Crystal record: BaPb3Al2Bi2O12 (I4mm)

BaPb3Al2Bi2O12 was built from Sr2ScNbO6 (P4/mmm; itself made from SrTiO3 by substitution) by replacing Sc by Al, then replacing 25% of the Sr by Ba in an ordered pattern, then replacing Sr by Pb, then replacing Nb by Bi.

How was it computed?
The geometry is from r2SCAN (our DFT code, 500 eV cutoff) under symmetry constraints. Values from PBEsol (our DFT code) and the machine-learned potential SevenNet-0 follow a separate relaxation.

Computing times, on virtual CPUs of a shared Intel Xeon (Granite Rapids) server
Method | k-points | One run
r2SCAN (our DFT code) | 6×6×6 | 2.5 min on 1 CPU
r2SCAN (VASP) | 6×6×6 | not given
PBEsol (our DFT code) | 6×6×6 | 86 s on 1 CPU
r2SCAN+rVV10 (our DFT code) | 6×6×6 | 2.7 min on 1 CPU
SevenNet-0 | n/a | under 1 s on 1 CPU
One run is the wall time to compute the 20-atom cell from scratch, at fixed geometry with those k-points, plus any analysis of its bands, orbitals and charges, which differs between methods.

A machine-learned potential finds that this structure, once disturbed, distorts and gains at least 27 meV per atom. The density of states is a broadened average over interpolated bands, and can be 20% or more from the value at the Fermi level itself. The orbitals' densities at the program's own Fermi level add up to more than the r2SCAN density of states. Two such values in three are over 10% too low, and some by half.

Where are the atoms?
{"space_group": "I4mm (No. 107)", "abc_angstrom": [5.732, 5.732, 16.134], "angles": [90, 90, 90], "sites": [["O", "8c", 0.2485, 0.2485, 0.0029], ["O", "4b", 0, 0.5, 0.3811], ["O", "8c", 0.2513, 0.2513, 0.2611], ["O", "4b", 0, 0.5, 0.1183], ["Al", "4b", 0, 0.5, 0.498], ["Ba", "2a", 0, 0, 0.3818], ["Pb", "2a", 0, 0, 0.8845], ["Pb", "2a", 0, 0, 0.0948], ["Pb", "2a", 0, 0, 0.5964], ["Bi", "4b", 0, 0.5, 0.246]]}

What does the calculation predict?
Property | r2SCAN | PBEsol | SevenNet-0
Formation energy (eV/atom) | −1.752 | −1.645 | −1.607
Volume per atom (Å³) | 13.25 | 13.25 | 13.86
Density of states within 0.4 eV of E_F (states/eV per atom) | 0.06 | 0.10 | n/a
Highest phonon at Γ (cm⁻¹) | n/a | 738 | 701

It has no band gap in r2SCAN, and the states at the Fermi level are mainly O p.

What is known of its stability?
At 0 K, PBEsol finds it unstable, with imaginary vibration at the zone centre (down to 100i cm⁻¹).